Relaxed structures: As2SSe2

One point defect at a time was put into As2SSe2: As-on-S antisite; Li interstitial. The perfect cell has 35 atoms. Its lattice was held, and the atoms relaxed.

A neutral As-on-S antisite in As2SSe2 (R-3m), 35-atom cell, relaxed in r2SCAN+D3(BJ) (VASP):
{"group": "R-3", "cell": {"a": 9.816, "c": 27.655}, "sites": [["As", "3a", 0, 0, 0], ["As", "6c", 0, 0, 0.4039], ["As", "18f", 0.035, 0.2344, 0.0561], ["As", "18f", 0.0411, 0.2376, 0.2725], ["S", "18f", 0.0498, 0.2452, 0.67], ["Se", "6c", 0, 0, 0.2205], ["Se", "18f", 0.0544, 0.2394, 0.8881], ["Se", "18f", 0.0601, 0.2387, 0.4494]]}

A neutral As-on-S antisite in As2SSe2 (R-3m), 35-atom cell, relaxed in rev-vdW-DF2 (VASP):
{"group": "R-3", "cell": {"a": 9.916, "c": 27.37}, "sites": [["As", "3a", 0, 0, 0], ["As", "6c", 0, 0, 0.3978], ["As", "18f", 0.046, 0.8066, 0.2726], ["As", "18f", 0.0463, 0.8094, 0.0586], ["S", "18f", 0.0483, 0.807, 0.6669], ["Se", "6c", 0, 0, 0.2183], ["Se", "18f", 0.0488, 0.8115, 0.8857], ["Se", "18f", 0.0561, 0.8182, 0.4498]]}

A neutral Li interstitial in As2SSe2 (R-3m), 35-atom cell, relaxed in r2SCAN+D3(BJ) (VASP):
{"group": "R-3", "cell": {"a": 9.816, "c": 27.655}, "sites": [["As", "6c", 0, 0, 0.1156], ["As", "18f", 0.0479, 0.2392, 0.773], ["As", "18f", 0.0532, 0.2387, 0.5588], ["Li", "3a", 0, 0, 0], ["S", "3b", 0, 0, 0.5], ["S", "18f", 0.047, 0.235, 0.1654], ["Se", "6c", 0, 0, 0.2793], ["Se", "18f", 0.0448, 0.236, 0.3882], ["Se", "18f", 0.0482, 0.2437, 0.9448]]}

A neutral Li interstitial in As2SSe2 (R-3m), 35-atom cell, relaxed in rev-vdW-DF2 (VASP):
{"group": "R-3", "cell": {"a": 9.916, "c": 27.37}, "sites": [["As", "6c", 0, 0, 0.3873], ["As", "18f", 0.0444, 0.8079, 0.2735], ["As", "18f", 0.0505, 0.8133, 0.0598], ["Li", "3b", 0, 0, 0.5], ["S", "3a", 0, 0, 0], ["S", "18f", 0.0474, 0.8102, 0.6665], ["Se", "6c", 0, 0, 0.2192], ["Se", "18f", 0.0474, 0.8101, 0.8858], ["Se", "18f", 0.0482, 0.8063, 0.4462]]}
